PtPd4Zn5 (P4/mmm)

This crystal was modelled from RhPd4Zn5 (P4/mmm) by replacing Rh by Pt.

How was it computed?
r2SCAN: meta-GGA DFT (VASP), gave the structure
HSE06: hybrid DFT (VASP), at the r2SCAN geometry

Computing times, on virtual CPUs of a shared Intel Xeon server
Method | k-points | One run
r2SCAN (VASP) | 10×10×2 | not given
r2SCAN (GPAW) | 10×10×2 | 5.2 min on 8 CPUs
MN15-L (VASP) | 10×10×2 | not given
SCAN (VASP) | 10×10×2 | not given
HSE06 (VASP) | 10×10×2 | not given
One run is the wall time to compute the 10-atom cell from scratch, at fixed geometry with those k-points, plus any analysis of its bands, orbitals and charges, which differs between methods. HSE06 (VASP) takes its exact exchange from every second k-point along each axis.

A machine-learned potential finds that this structure, once disturbed, distorts and gains at least 14 meV per atom. HSE06 tends to make a metal's bands too wide and its moments too large, so a GGA is often nearer to measurement. The density of states is a broadened average over interpolated bands, and can be 20% or more from the value at the Fermi level itself.

What does the calculation predict?
Property | r2SCAN | HSE06
Formation energy (eV/atom) | −0.585 | n/a
Volume per atom (Å³) | 14.01 | n/a
Density of states at E_F (states/eV per atom) | 0.31 | 0.22

It has no band gap in r2SCAN. It has none in HSE06 either. The machine-learned potential PET-MAD-S 1.6 has no result, as it relaxes the crystal to another structure.

Where are the atoms?
Tetragonal, P4/mmm (No. 123), with a = 3.092 Å, c = 14.661 Å
Zn 1d (1/2, 1/2, 1/2), 2h (1/2, 1/2, 0.1005), 2h (1/2, 1/2, 0.3002)
Pt 1a (0, 0, 0)
Pd 2g (0, 0, 0.2006), 2g (0, 0, 0.4002)